Relaxed structures: SrLa5In6

One point defect at a time was put into SrLa5In6: La-on-In antisite (next to 6 In, 6 La and 2 Sr); Sr-on-La antisite (site 2 of 3); In interstitial. The perfect cell has 24 atoms. Its lattice was held, and the atoms relaxed.

A neutral La-on-In antisite (next to 6 In, 6 La and 2 Sr) in SrLa5In6 (Immm), 24-atom cell, relaxed in r2SCAN:
24
Lattice="5.6023 7.946 0 5.6023 -7.946 0 -2.8012 -3.973 -8.446" pbc="T T T"
In 2.803 -5.957 -5.67
In 2.944 2.025 -5.742
La 5.615 -3.99 -5.642
La 0.059 -3.868 -5.601
In 8.419 -2.008 -5.62
In 2.894 -1.922 -5.59
La 0.029 0.004 -5.618
La 5.664 0.009 -5.628
In 5.695 2.051 -2.856
In 5.618 -5.981 -2.826
La 2.863 -3.964 -2.818
In 5.605 -1.984 -2.776
La 8.416 -0.017 -2.804
La 2.861 0.105 -2.845
La 2.83 3.977 -2.828
In 0.143 -1.948 -2.704
La 5.698 -4.018 0
La 2.372 -2.457 0
In 8.351 -1.961 0
Sr 5.621 0.055 0
Sr 11.043 0.085 0
In 2.714 1.851 0
In 8.346 2.151 0
La 5.444 3.928 0

A neutral La-on-In antisite (next to 6 In, 6 La and 2 Sr) in SrLa5In6 (Immm), 24-atom cell, relaxed in PBEsol:
24
Lattice="5.5113 7.8311 0 5.5113 -7.8311 0 -2.7556 -3.9156 -8.309" pbc="T T T"
La 5.577 0.031 -5.569
In 2.875 1.997 -5.63
In 2.782 -5.853 -5.543
La 5.53 -3.925 -5.53
La 0.064 -3.823 -5.498
In 8.284 -1.98 -5.526
In 2.855 -1.901 -5.499
La 0.031 -0.002 -5.549
In 5.529 -5.895 -2.783
In 5.538 -1.938 -2.766
La 8.286 -0.009 -2.779
La 2.82 0.093 -2.811
In 5.611 2.014 -2.81
La 2.787 3.914 -2.76
La 2.821 -3.885 -2.74
In 0.119 -1.919 -2.679
La 5.574 -3.94 0
La 2.334 -2.44 0
In 8.218 -1.919 0
Sr 5.493 0.038 0
Sr 10.889 0.074 0
In 2.655 1.857 0
In 8.199 2.055 0
La 5.353 3.864 0

A neutral Sr-on-La antisite (site 2 of 3) in SrLa5In6 (Immm), 24-atom cell, relaxed in r2SCAN:
24
Lattice="5.6023 7.946 0 5.6023 -7.946 0 -2.8012 -3.973 -8.446" pbc="T T T"
In 0.001 -6.014 -8.391
In 5.601 -1.932 -8.391
Sr 2.801 3.973 -8.383
La 5.554 -4.004 -5.693
La 0.048 -3.942 -5.693
In 2.791 -6.03 -5.642
In 2.812 -1.916 -5.642
In 8.394 -1.928 -5.596
La 0 0 -5.63
La 5.602 0 -5.565
In 2.811 1.928 -5.596
Sr 2.801 -3.973 -2.862
La 2.801 3.973 -2.899
In 5.652 -5.983 -2.833
In -0.049 -1.963 -2.833
In 5.653 -2.002 -2.84
In 5.551 2.002 -2.84
La 2.799 -0.093 -2.691
La 8.406 0.093 -2.691
La 5.57 -3.985 -0.063
La 5.635 3.985 -0.063
In 8.404 -2.054 -0.034
Sr 5.602 0 -0.002
In 2.8 2.054 -0.034

A neutral Sr-on-La antisite (site 2 of 3) in SrLa5In6 (Immm), 24-atom cell, relaxed in PBEsol:
24
Lattice="5.5113 7.8311 0 5.5113 -7.8311 0 -2.7556 -3.9156 -8.309" pbc="T T T"
In -0.001 -5.915 -8.266
In 5.513 -1.916 -8.266
Sr 2.756 3.916 -8.256
La 0.039 -3.892 -5.583
La 5.473 -3.939 -5.583
In 2.747 -5.931 -5.547
In 2.764 -1.9 -5.547
In 8.26 -1.91 -5.513
La 0 0 -5.543
La 5.511 0 -5.492
In 2.763 1.91 -5.513
In 5.552 -5.898 -2.783
Sr 2.756 -3.916 -2.804
In 5.553 -1.968 -2.789
In -0.041 -1.933 -2.783
In 5.469 1.968 -2.789
La 2.756 3.916 -2.834
La 2.756 -0.073 -2.676
La 8.266 0.073 -2.676
La 5.486 -3.922 -0.052
La 5.536 3.922 -0.052
In 8.27 -2.009 -0.027
Sr 5.511 0 0
In 2.753 2.009 -0.027

A neutral In interstitial in SrLa5In6 (Immm), 24-atom cell, relaxed in r2SCAN:
25
Lattice="5.6023 7.946 0 5.6023 -7.946 0 -2.8012 -3.973 -8.446" pbc="T T T"
In 0.102 -6.282 -8.417
Sr 2.868 -3.725 -8.293
Sr -2.632 -3.802 -8.157
In 5.869 -1.652 -8.087
La 2.822 0.138 -8.102
La 0.063 -3.989 -5.922
In 8.242 -1.474 -5.886
In 2.72 -6.186 -5.782
La 5.588 -4.078 -5.765
La 0.02 -0.035 -5.593
La 5.405 0.098 -5.345
In 2.782 -2.288 -5.152
In 2.78 2.116 -5.211
La 8.517 -3.245 -3.133
In 5.026 -2.385 -3.008
La 7.258 -0.133 -2.97
In 6.187 -5.74 -2.869
In 0.73 -2.731 -2.854
La 2.982 -4.967 -2.778
In 5.156 2.346 -2.724
In 4.709 -8.387 -2.617
La 2.792 -0.156 -2.489
In 2.943 2.364 -0.383
La 5.881 -3.679 -0.208
In 8.58 -1.725 -0.185

A neutral In interstitial in SrLa5In6 (Immm), 24-atom cell, relaxed in PBEsol:
25
Lattice="5.5113 7.8311 0 5.5113 -7.8311 0 -2.7556 -3.9156 -8.309" pbc="T T T"
Sr 2.778 -3.744 -8.164
Sr -2.567 -3.824 -8.053
In 5.745 -1.742 -8.003
La 2.777 0.046 -7.92
La 0.053 -3.917 -5.807
In 2.708 -6.102 -5.678
In 8.162 -1.511 -5.748
La 5.509 -3.979 -5.626
La 0.074 -0.006 -5.535
La 5.355 0.099 -5.332
In 2.74 -2.236 -5.105
In 2.767 2.137 -5.138
La 8.384 -3.158 -2.993
In 4.933 -2.359 -2.909
La 7.113 -0.107 -2.899
In 6.109 -5.592 -2.804
La 2.912 -4.897 -2.757
In 0.706 -2.631 -2.75
In 5.064 2.339 -2.696
In 4.601 -8.14 -2.624
La 2.77 -0.095 -2.549
In 2.87 2.286 -0.343
La 5.759 -3.677 -0.166
In 2.818 -2.297 -0.098
In 8.422 -1.71 -0.108
